Relaxed structures: Li15ZnSi8

A second Zn atom was put on Li sites at different distances from the first, in Zn-doped Li2Si. All runs used one cell of 24 atoms, in which the atoms and the lattice relaxed.

Li15ZnSi8 (R3m), relaxed in PBEsol (VASP):
{"group": "R3m", "cell": {"a": 8.6, "c": 18.014}, "sites": [["Li", "3a", 0, 0, 0.142], ["Li", "3a", 0, 0, 0.7087], ["Li", "3a", 0, 0, 0.8634], ["Li", "9b", 0.0008, 0.5004, 0.7055], ["Li", "9b", 0.0008, 0.5004, 0.8557], ["Li", "9b", 0.0016, 0.5008, 0.143], ["Li", "9b", 0.0036, 0.5018, 0.2948], ["Si", "3a", 0, 0, 0.4303], ["Si", "3a", 0, 0, 0.5585], ["Si", "9b", 0.168, 0.336, 0.7719], ["Si", "9b", 0.1706, 0.3412, 0.8987], ["Zn", "3a", 0, 0, 0.2885]]}

Li7ZnSi4 (R3m), close pair, relaxed in PBEsol (VASP):
{"group": "R3m", "cell": {"a": 8.582, "c": 18.059}, "sites": [["Li", "3a", 0, 0, 0.7131], ["Li", "3a", 0, 0, 0.8893], ["Li", "9b", 0.0089, 0.5045, 0.2971], ["Li", "9b", 0.0116, 0.5058, 0.8541], ["Li", "9b", 0.1672, 0.3345, 0.4798], ["Li", "9b", 0.1744, 0.3487, 0.0392], ["Si", "3a", 0, 0, 0.4334], ["Si", "3a", 0, 0, 0.5607], ["Si", "9b", 0.1705, 0.3411, 0.9012], ["Si", "9b", 0.1713, 0.3425, 0.7732], ["Zn", "3a", 0, 0, 0.0883], ["Zn", "3a", 0, 0, 0.2814]]}

Li7ZnSi4 (Cm), middle pair, relaxed in PBEsol (VASP):
{"group": "Cm", "cell": {"a": 12.986, "b": 8.576, "c": 7.796, "beta": 117.76}, "sites": [["Li", "2a", 0.1418, 0.5, 0.8539], ["Li", "2a", 0.211, 0.5, 0.2976], ["Li", "2a", 0.2162, 0, 0.3078], ["Li", "2a", 0.2863, 0, 0.7057], ["Li", "2a", 0.3554, 0, 0.1278], ["Li", "2a", 0.364, 0.5, 0.1251], ["Li", "4b", 0.0466, 0.25, 0.2019], ["Li", "4b", 0.1086, 0.24, 0.6492], ["Li", "4b", 0.3972, 0.2525, 0.3567], ["Li", "4b", 0.4547, 0.2396, 0.7868], ["Si", "2a", 0.0576, 0, 0.4275], ["Si", "2a", 0.0703, 0.5, 0.4409], ["Si", "2a", 0.4397, 0.5, 0.5808], ["Si", "2a", 0.4401, 0, 0.5614], ["Si", "4b", 0.1904, 0.2486, 0.057], ["Si", "4b", 0.3173, 0.2558, 0.9254], ["Zn", "2a", 0.1004, 0, 0.9104], ["Zn", "2a", 0.2876, 0.5, 0.7072]]}

Li7ZnSi4 (R-3m), far pair, relaxed in PBEsol (VASP):
{"group": "R-3m", "cell": {"a": 8.573, "c": 17.755}, "sites": [["Li", "6c", 0, 0, 0.1314], ["Li", "18h", 0.0011, 0.5005, 0.1435], ["Li", "18h", 0.0051, 0.5026, 0.2947], ["Si", "6c", 0, 0, 0.4334], ["Si", "18h", 0.0046, 0.5023, 0.4353], ["Zn", "6c", 0, 0, 0.2832]]}
